Relaxed structures: Fe2CoNi

Films of Fe2CoNi with (010) faces were cut to different thicknesses. Each has the bulk's composition, and bare surfaces. Indices refer to the conventional cell of the ordered crystal (Cm). The in-plane lattice was held at the bulk's, and all atoms relaxed.

The (010) surface of Fe2CoNi (Cm), 3.8 Å film, spin-polarized, relaxed in PBE:
12
Lattice="4.3794 -0.0008 0 -1.3751 8.2895 0 0 0 15.5051" pbc="T T F"
Fe 2.301 0.031 6.593
Fe 0.678 2.091 6.589
Ni 3.689 4.153 6.581
Co 2.216 6.183 6.633
Co 2.893 2.087 7.753
Fe 1.509 4.138 7.753
Fe 0.024 6.186 7.753
Ni -1.29 8.261 7.753
Fe 2.301 0.031 8.912
Fe 0.678 2.091 8.916
Ni 3.689 4.153 8.924
Co 2.216 6.183 8.872

The (010) surface of Fe2CoNi (Cm), 5.0 Å film, spin-polarized, relaxed in PBE:
16
Lattice="4.3794 -0.0008 0 -1.3751 8.2895 0 0 0 16.7577" pbc="T T F"
Fe 0.681 2.077 6.539
Fe 2.259 0.033 6.579
Ni -0.654 4.157 6.629
Co 2.203 6.177 6.699
Co 2.919 2.098 7.667
Fe 1.549 4.139 7.74
Fe 0.008 6.196 7.734
Ni -1.328 8.279 7.654
Fe 0.695 2.052 9.024
Fe 0.862 8.284 9.018
Ni -0.64 4.134 9.104
Co 2.231 6.243 9.091
Ni 0.034 0.012 10.129
Co 2.891 2.032 10.058
Fe 1.571 4.177 10.178
Fe -0.006 6.222 10.218

The (010) surface of Fe2CoNi (Cm), 6.3 Å film, spin-polarized, relaxed in PBE:
20
Lattice="4.3794 -0.0008 0 -1.3751 8.2895 0 0 0 18.0103" pbc="T T F"
Fe 0.643 2.054 6.546
Fe 2.306 0.081 6.572
Ni -0.672 4.157 6.601
Co 2.206 6.17 6.656
Co 2.898 2.097 7.688
Fe 1.519 4.131 7.713
Fe 0.029 6.202 7.701
Ni -1.3 8.257 7.701
Fe 2.281 0.029 9.005
Fe 0.685 2.037 9.005
Ni -0.677 4.134 9.005
Co 2.232 6.246 9.005
Co 2.898 2.097 10.322
Fe 1.519 4.131 10.298
Fe 0.029 6.202 10.31
Ni -1.3 8.257 10.309
Fe 2.306 0.081 11.438
Ni -0.672 4.157 11.409
Co 2.206 6.17 11.355
Fe 0.643 2.054 11.464

The (010) surface of Fe2CoNi (Cm), 7.5 Å film, spin-polarized, relaxed in PBE:
24
Lattice="4.3794 -0.0008 0 -1.3751 8.2895 0 0 0 19.2629" pbc="T T F"
Fe 2.275 0.052 6.589
Fe 0.68 2.073 6.555
Ni -0.658 4.155 6.611
Co 2.202 6.161 6.673
Co 2.917 2.098 7.684
Fe 1.541 4.143 7.742
Fe 0.013 6.196 7.722
Ni -1.327 8.264 7.706
Fe 2.247 0.023 8.986
Fe 0.696 2.042 8.992
Ni -0.655 4.13 9.027
Co 2.214 6.254 9.028
Co 2.901 2.109 10.235
Ni -1.343 8.275 10.236
Fe 1.56 4.167 10.277
Fe 0.009 6.186 10.27
Fe 0.7 2.051 11.541
Fe 0.853 8.287 11.521
Ni -0.639 4.119 11.557
Co 2.229 6.243 11.579
Co 2.889 2.016 12.59
Ni 0.03 0.01 12.652
Fe 1.588 4.197 12.674
Fe -0.008 6.218 12.707
